Relaxed structures: Fe5PtNi4

Shear strain was applied to Fe5PtNi4 between [100] and [001]. The strain is the decrease of the right angle between them, in hundredths of a radian. Indices refer to the conventional cell of the ordered crystal (P4/mmm). Only the atoms relaxed in the strained cells.

Fe5PtNi4 (P4/mmm), +1.8% shear strain between [100] and [001], spin-polarized, relaxed in PBEsol:
{"group": "P2/m", "cell": {"a": 2.543, "b": 2.543, "c": 17.616, "beta": 91.03}, "sites": [["Fe", "1a", 0, 0, 0], ["Fe", "2m", 0.0005, 0, 0.6111], ["Fe", "2m", 0.0005, 0, 0.8056], ["Ni", "2n", 0.4994, 0.5, 0.2917], ["Ni", "2n", 0.4998, 0.5, 0.0971], ["Pt", "1h", 0.5, 0.5, 0.5]]}

Fe5PtNi4 (P4/mmm), +3.6% shear strain between [100] and [001], spin-polarized, relaxed in PBEsol:
{"group": "P2/m", "cell": {"a": 2.543, "b": 2.543, "c": 17.618, "beta": 92.06}, "sites": [["Fe", "1a", 0, 0, 0], ["Fe", "2m", 0.0012, 0, 0.6111], ["Fe", "2m", 0.0012, 0, 0.8055], ["Ni", "2n", 0.4984, 0.5, 0.2917], ["Ni", "2n", 0.4995, 0.5, 0.0971], ["Pt", "1h", 0.5, 0.5, 0.5]]}

Fe5PtNi4 (P4/mmm), +5.4% shear strain between [100] and [001], spin-polarized, relaxed in PBEsol:
{"group": "P2/m", "cell": {"a": 2.544, "b": 2.543, "c": 17.622, "beta": 93.09}, "sites": [["Fe", "1a", 0, 0, 0], ["Fe", "2m", 0.0018, 0, 0.6112], ["Fe", "2m", 0.0019, 0, 0.8055], ["Ni", "2n", 0.4975, 0.5, 0.2917], ["Ni", "2n", 0.4992, 0.5, 0.0971], ["Pt", "1h", 0.5, 0.5, 0.5]]}
